Computed properties of BaSn3O4 (P-62c)

The starting structure is a calculated one, made by putting other elements into a structure from the Materials Project or the Crystallography Open Database and relaxing it with the learned potential PET-OMat.

The geometry is from HSE06 (our DFT code, 420 eV cutoff) under symmetry constraints. Values from r2SCAN (our DFT code), the machine-learned potential MACE-MPA-0 and r2SCAN+D3(BJ) (our DFT code) follow a separate relaxation.

Computing times, on virtual CPUs of a shared AMD EPYC server
Method | k-points | One run
HSE06 (our DFT code) | 4×4×5 | 95 s on 4 CPUs
HSE06 (VASP) | 2×2×2 | not given
r2SCAN (our DFT code) | 4×4×5 | 71 s on 1 CPU
SCAN+rVV10 (VASP) | 4×4×5 | not given
r2SCAN+D3(BJ) (our DFT code) | 4×4×5 | 36 s on 1 CPU
HISS+SOC (our DFT code) | 2×2×3 | 2.9 min on 4 CPUs
MACE-MPA-0 | n/a | under 1 s on 1 CPU
One run is the wall time to compute the 16-atom cell from scratch, at fixed geometry with those k-points, plus any analysis of its bands, orbitals and charges, which differs between methods. Semilocal runs correct the energies, forces and stresses of HSE06 (VASP) for a coarse k-mesh, and a single run's time leaves them out.

The crystal is hexagonal, P-62c (No. 190), with a = 7.710 Å, c = 6.072 Å. Its sites are O 2d (2/3, 1/3, 1/4), 6g (0, 0.3828, 0); Sn 6h (0.3471, 0.1612, 1/4); Ba 2c (1/3, 2/3, 1/4). Ba has 8 O at 2.84 to 3.04 Å; Sn has 3 O at 2.07 to 2.14 Å.

At 0 K, PBEsol in our DFT code finds no imaginary vibration at the zone centre.

Property | Method and value
Formation energy (eV/atom) | HSE06 gives −1.689, r2SCAN gives −1.858, MACE-MPA-0 gives −1.818, r2SCAN+D3(BJ) gives −1.897
Mean static permittivity | r2SCAN+D3(BJ) gives 12.8
Bulk modulus (GPa) | MACE-MPA-0 gives 40
Long-wavelength refractive index | r2SCAN+D3(BJ) gives 2.37
Shear modulus (GPa) | MACE-MPA-0 gives 19